Orthorhombic Y3Ag2AuMg3 from first principles

Y3Ag2AuMg3 was derived from YAgGe (P-62m) by replacing Ge by Mg, then replacing 33.3% of the Ag by Au in an ordered pattern.

How was it computed?
Structure relaxed by r2SCAN in our DFT code. Relaxed separately: PBEsol (our DFT code).

Computing times, on virtual CPUs of a shared Intel Xeon (Granite Rapids) server
Method | k-points | One run
r2SCAN (our DFT code) | 5×5×6 | 3.3 min on 1 CPU
r2SCAN (VASP) | 5×5×6 | not given
PBEsol (our DFT code) | 5×5×6 | 2.9 min on 1 CPU
r2SCAN+rVV10 (VASP) | 5×5×6 | not given
One run is the wall time to compute the 9-atom cell from scratch, at fixed geometry with those k-points, plus any analysis of its bands, orbitals and charges, which differs between methods.

A machine-learned potential finds that this structure, once disturbed, distorts and gains at least 26 meV per atom. The density of states is a broadened average over interpolated bands, and can be 20% or more from the value at the Fermi level itself.

Where are the atoms?
data_Y3Ag2AuMg3
_symmetry_space_group_name_H-M 'Amm2'
_symmetry_Int_Tables_number 38
_cell_length_a 4.567
_cell_length_b 13.028
_cell_length_c 6.981
_cell_angle_alpha 90
_cell_angle_beta 90
_cell_angle_gamma 90
loop_
_atom_site_label
_atom_site_fract_x
_atom_site_fract_y
_atom_site_fract_z
Mg1 0.5 0.163 0.4992
Mg2 0 0 0.0045
Y1 0 0 0.5443
Y2 0 0.2164 0.2086
Au1 0.5 0 0.2522
Ag1 0.5 0.3762 0.3917

What does the calculation predict?
Property | r2SCAN | PBEsol
Formation energy (eV/atom) | −0.237 | −0.238
Volume per atom (Å³) | 23.08 | 22.31
Density of states within 0.4 eV of E_F (states/eV per atom) | 0.81 | 0.86

It has no band gap in r2SCAN. The machine-learned potential SevenNet-l3i5 has no result, as it relaxes the crystal to another structure.